Relaxed structures: LiMgH3

In LiMgH3, one Li atom in 8 was replaced by Co, Zn or Cd. All runs used one cell of 40 atoms, in which the atoms and the lattice relaxed.

LiMgH3 (R-3), relaxed in PBEsol (VASP):
{"group": "R-3", "cell": {"a": 4.964, "c": 13.185}, "sites": [["H", "18f", 0.005, 0.2999, 0.2508], ["Li", "6c", 0, 0, 0.1433], ["Mg", "6c", 0, 0, 0.3546]]}

Co substituting for Li in LiMgH3 (R-3), 1 in 8, spin-polarized, relaxed in r2SCAN (VASP):
{"group": "R3", "cell": {"a": 9.856, "c": 13.118}, "sites": [["Co", "3a", 0, 0, 0.8393], ["H", "9b", 0.0031, 0.3561, 0.7458], ["H", "9b", 0.0064, 0.8604, 0.7576], ["H", "9b", 0.0081, 0.6522, 0.2565], ["H", "9b", 0.0138, 0.8257, 0.0844], ["H", "9b", 0.0183, 0.185, 0.587], ["H", "9b", 0.1565, 0.01, 0.2486], ["H", "9b", 0.1662, 0.0172, 0.9152], ["H", "9b", 0.1697, 0.6844, 0.0813], ["Li", "3a", 0, 0, 0.1386], ["Li", "9b", 0.001, 0.4993, 0.8551], ["Li", "9b", 0.1664, 0.8306, 0.4782], ["Mg", "3a", 0, 0, 0.3501], ["Mg", "3a", 0, 0, 0.6424], ["Mg", "9b", 0.0014, 0.4992, 0.3567], ["Mg", "9b", 0.0069, 0.508, 0.6435]]}

Co substituting for Li in LiMgH3 (R-3), 1 in 8, spin-polarized, relaxed in PBEsol (VASP):
{"group": "R3", "cell": {"a": 9.829, "c": 12.935}, "sites": [["Co", "3a", 0, 0, 0.8374], ["H", "9b", 0.0002, 0.8612, 0.7599], ["H", "9b", 0.0135, 0.6522, 0.257], ["H", "9b", 0.0149, 0.8264, 0.086], ["H", "9b", 0.0178, 0.1888, 0.5864], ["H", "9b", 0.024, 0.334, 0.0793], ["H", "9b", 0.1573, 0.0116, 0.2455], ["H", "9b", 0.1585, 0.0215, 0.9132], ["H", "9b", 0.1676, 0.6841, 0.0822], ["Li", "3a", 0, 0, 0.137], ["Li", "9b", 0.0019, 0.4997, 0.8545], ["Li", "9b", 0.1661, 0.8318, 0.4802], ["Mg", "3a", 0, 0, 0.351], ["Mg", "3a", 0, 0, 0.6363], ["Mg", "9b", 0.0049, 0.5003, 0.3629], ["Mg", "9b", 0.0116, 0.5118, 0.639]]}

Zn substituting for Li in LiMgH3 (R-3), 1 in 8, spin-polarized, relaxed in r2SCAN (VASP):
{"group": "R3", "cell": {"a": 9.989, "c": 13.375}, "sites": [["H", "9b", 0.0041, 0.3531, 0.7483], ["H", "9b", 0.0056, 0.8525, 0.7493], ["H", "9b", 0.0139, 0.8297, 0.0789], ["H", "9b", 0.0197, 0.1805, 0.5862], ["H", "9b", 0.0204, 0.682, 0.5846], ["H", "9b", 0.1518, 0.0054, 0.2517], ["H", "9b", 0.1579, 0.4785, 0.5832], ["H", "9b", 0.1715, 0.6854, 0.0807], ["Li", "3a", 0, 0, 0.1401], ["Li", "9b", 0.0031, 0.5029, 0.1428], ["Li", "9b", 0.163, 0.3339, 0.1919], ["Mg", "3a", 0, 0, 0.3507], ["Mg", "3a", 0, 0, 0.6496], ["Mg", "9b", 0.0001, 0.4987, 0.3516], ["Mg", "9b", 0.1663, 0.8308, 0.982], ["Zn", "3a", 0, 0, 0.866]]}

Zn substituting for Li in LiMgH3 (R-3), 1 in 8, spin-polarized, relaxed in PBEsol (VASP):
{"group": "R3", "cell": {"a": 9.984, "c": 13.162}, "sites": [["H", "9b", 0.0036, 0.3532, 0.7488], ["H", "9b", 0.0038, 0.8549, 0.7515], ["H", "9b", 0.0171, 0.8321, 0.0812], ["H", "9b", 0.0203, 0.6839, 0.5835], ["H", "9b", 0.0206, 0.1859, 0.5853], ["H", "9b", 0.1491, 0.0031, 0.2508], ["H", "9b", 0.1682, 0.4876, 0.5809], ["H", "9b", 0.1703, 0.6869, 0.0832], ["Li", "3a", 0, 0, 0.143], ["Li", "9b", 0.0013, 0.497, 0.8579], ["Li", "9b", 0.0026, 0.5021, 0.1426], ["Mg", "3a", 0, 0, 0.3547], ["Mg", "3a", 0, 0, 0.6436], ["Mg", "9b", 0.167, 0.3341, 0.6882], ["Mg", "9b", 0.1671, 0.8318, 0.9784], ["Zn", "3a", 0, 0, 0.8616]]}

Cd substituting for Li in LiMgH3 (R-3), 1 in 8, relaxed in r2SCAN (VASP):
{"group": "R3", "cell": {"a": 10.07, "c": 13.445}, "sites": [["Cd", "3a", 0, 0, 0.8784], ["H", "9b", 0.0022, 0.8478, 0.745], ["H", "9b", 0.0052, 0.3531, 0.7481], ["H", "9b", 0.0129, 0.8289, 0.0777], ["H", "9b", 0.0193, 0.1783, 0.586], ["H", "9b", 0.0203, 0.6803, 0.5847], ["H", "9b", 0.1357, 0.4567, 0.5812], ["H", "9b", 0.1502, 0.0045, 0.2531], ["H", "9b", 0.1738, 0.6867, 0.0813], ["Li", "3a", 0, 0, 0.1408], ["Li", "9b", 0.0012, 0.4955, 0.8607], ["Li", "9b", 0.0071, 0.5042, 0.1415], ["Mg", "3a", 0, 0, 0.3507], ["Mg", "3a", 0, 0, 0.6487], ["Mg", "9b", 0.0021, 0.4996, 0.3503], ["Mg", "9b", 0.1678, 0.8295, 0.984]]}

Cd substituting for Li in LiMgH3 (R-3), 1 in 8, relaxed in PBEsol (VASP):
{"group": "R3", "cell": {"a": 10.064, "c": 13.253}, "sites": [["Cd", "3a", 0, 0, 0.8791], ["H", "9b", 0.0008, 0.8483, 0.7472], ["H", "9b", 0.0033, 0.3533, 0.7489], ["H", "9b", 0.0153, 0.8301, 0.0797], ["H", "9b", 0.02, 0.181, 0.585], ["H", "9b", 0.0204, 0.6829, 0.5835], ["H", "9b", 0.1388, 0.4588, 0.579], ["H", "9b", 0.1487, 0.0028, 0.2516], ["H", "9b", 0.1726, 0.6873, 0.083], ["Li", "3a", 0, 0, 0.141], ["Li", "9b", 0.0001, 0.4947, 0.8598], ["Li", "9b", 0.0067, 0.505, 0.1413], ["Mg", "3a", 0, 0, 0.3534], ["Mg", "3a", 0, 0, 0.6462], ["Mg", "9b", 0.0015, 0.4992, 0.3533], ["Mg", "9b", 0.1672, 0.8286, 0.9812]]}
